Tetragonal KTiZr2O6 from first principles

KTiZr2O6 was built from KScZr2O6 (P4/mmm; itself made from BaTaO3 by substitution) by replacing Sc by Ti.

VASP relaxed the cell in PBEsol, with PBE PAW potentials (O, K_sv, Ti_sv, Zr_sv), a 520 eV cutoff, Gaussian smearing of 0.1 eV. A copy was also relaxed with the machine-learned potential MACE-MPA-0.

Computing times, on virtual CPUs of a shared server
Method | k-points | One run
PBEsol (VASP) | 8×8×4 | 4.5 min on 2 CPUs
MACE-MPA-0 | n/a | under 1 s on 1 CPU
One run is the wall time to compute the 10-atom cell from scratch, at fixed geometry with those k-points, plus any analysis of its bands, orbitals and charges, which differs between methods.

A machine-learned potential finds that this structure, once disturbed, distorts and gains at least 333 meV per atom. The density of states is a broadened average over interpolated bands, and can be 20% or more from the value at the Fermi level itself. PBEsol often misses the gap of magnetic compounds like this one. Bulk KTiZr2O6 was computed with parallel spins. At its relaxed geometry under PBEsol, one antiparallel start ends about 60 meV per magnetic atom higher, and no other order was tried.

The crystal is tetragonal (P4/mmm). Its primitive cell in JSON:
{"lattice_angstrom": [[4.0329, 0.0, 0.0], [0.0, 4.0329, 0.0], [0.0, 0.0, 8.1622]], "species": ["O", "O", "O", "O", "O", "O", "K", "Ti", "Zr", "Zr"], "fractional": [[0.5, 0.5, 0.0], [0.0, 0.5, 0.1947], [0.5, 0.0, 0.1947], [0.5, 0.5, 0.5], [0.0, 0.5, 0.8053], [0.5, 0.0, 0.8053], [0.0, 0.0, 0.5], [0.0, 0.0, 0.0], [0.5, 0.5, 0.2434], [0.5, 0.5, 0.7566]]}

Property | Method and value
Formation energy (eV/atom) | PBEsol gives −2.646, MACE-MPA-0 gives −2.665
Spin moment per atom (μB) | PBEsol gives 0.10
Volume per atom (Å³) | PBEsol gives 13.28, MACE-MPA-0 gives 14.18
Density of states at E_F (states/eV per atom) | PBEsol gives 0.22

It has no band gap in PBEsol, and the states at the Fermi level are mainly Ti d.

At 0 K, MACE-MPA-0 finds it unstable, with imaginary vibration at the zone centre (down to 286i cm⁻¹).